Fe2Se3O9 (P63/m)

The starting structure is Crystallography Open Database 1542288.

Method
VASP relaxed the atoms and the lattice in PBE+U, with PBE PAW potentials (O, Fe_pv, Se), a 520 eV cutoff, Gaussian smearing of 0.05 eV, U = 5.3 eV on Fe d and 3×3×3 k-points along the computed cell's own vectors. r2SCAN was run once at that geometry, with no U, from the same starting spins. The spins are collinear and spin–orbit coupling is left out, so no moment has an orbital part. An atom's moment is the part within a sphere round it, so the atoms' moments needn't add up to the cell's. In a test, such moments on V to Ni lay typically 0.2 to 0.4 μB from measured ordered moments. In a test, a search of spin orders like the one below ended with antiparallel spins for three in four known antiferromagnets, and with parallel ones for seven in eight ferromagnets.

Computing times, on virtual CPUs of a shared server
Method | k-points | Work | Runs | Total CPU time
PBE+U (VASP) | 3×3×3 | 1 cell of 28 atoms, relaxed | 7 | 80 min
r2SCAN (VASP) | 3×3×3 | 1 cell of 28 atoms, fixed geometry | 1 | 35 min
A total includes any relaxation, mostly from another method's geometry, and further runs for band edges, spin states, other properties or references, whose cells and meshes can differ.

The PBE+U formation energy is against the pure elements, each relaxed by the same method but with no U on Fe. It includes the fitted corrections of Wang et al. (2021) that the Materials Project uses: −0.687 eV for each O and −2.256 eV for each Fe. In a test on known compounds, such values lay typically 0.05 eV per atom from measured enthalpies, and over 0.18 in one case of ten. It doesn't show whether the crystal is stable against other compounds.

Results
Property | Method and value
Net spin moment of the 28-atom cell | PBE+U gives 0.00 μB, r2SCAN gives 0.00 μB
Formation energy | PBE+U gives −1.412 eV/atom
Volume | PBE+U gives 15.38 Å³ per atom

In PBE+U the state given has antiparallel spins that cancel, and a gap at the computed k-points. Its spins started with sizes of 5 μB on Fe. The crystal was first relaxed from a start with parallel spins, and two other patterns of signs were then tried at that geometry. The lower lay 22 meV per atom of Fe below the first state, so it was relaxed in its turn and is the one given. The first had parallel spins, with a net moment of 20.00 μB for this cell. An order that wasn't tried may lie lower. The relaxation kept the symmetry of the atoms and their starting spins. Any distortions of under 0.02 Å were then averaged out.

Structure
The crystal is hexagonal (P63/m). Its 28-atom cell in POSCAR format:
Fe2Se3O9
1.0
8.1435 0 0
-4.0717 7.0525 0
0 0 7.4981
O Fe Se
18 4 6
Direct
0.2475 0.4233 0.0695
0.8242 0.2475 0.5695
0.5767 0.8242 0.0695
0.7525 0.5767 0.5695
0.1758 0.7525 0.0695
0.4233 0.1758 0.5695
0.7525 0.5767 0.9305
0.1758 0.7525 0.4305
0.4233 0.1758 0.9305
0.2475 0.4233 0.4305
0.8242 0.2475 0.9305
0.5767 0.8242 0.4305
0.8756 0.4757 0.25
0.3999 0.8756 0.75
0.5243 0.3999 0.25
0.1244 0.5243 0.75
0.6001 0.1244 0.25
0.4757 0.6001 0.75
0.3333 0.6667 0.9506
0.6667 0.3333 0.4506
0.6667 0.3333 0.0494
0.3333 0.6667 0.5494
0.2771 0.3123 0.25
0.9648 0.2771 0.75
0.6877 0.9648 0.25
0.7229 0.6877 0.75
0.0352 0.7229 0.25
0.3123 0.0352 0.75

Spin moments in μB, in the same order of atoms:
PBE+U: 0.08 0.08 0.08 0.08 0.08 0.08 −0.08 −0.08 −0.08 −0.08 −0.08 −0.08 0.00 0.00 0.00 0.00 0.00 0.00 4.30 4.30 −4.30 −4.30 0.00 0.00 0.00 0.00 0.00 0.00
r2SCAN: 0.10 0.10 0.10 0.10 0.10 0.10 −0.10 −0.10 −0.10 −0.10 −0.10 −0.10 0.00 0.00 0.00 0.00 0.00 0.00 4.13 4.13 −4.13 −4.13 0.00 0.00 0.00 0.00 0.00 0.00

Experiment
The measured lattice constant a is 7.872 Å at 293 K (Kovrugin et al., 2016; the middle of 3 reports), while PBE+U gives 8.143 Å. The measured lattice constant c is 7.3258 Å at 293 K (Kovrugin et al., 2016; the middle of 3 reports), while PBE+U gives 7.498 Å.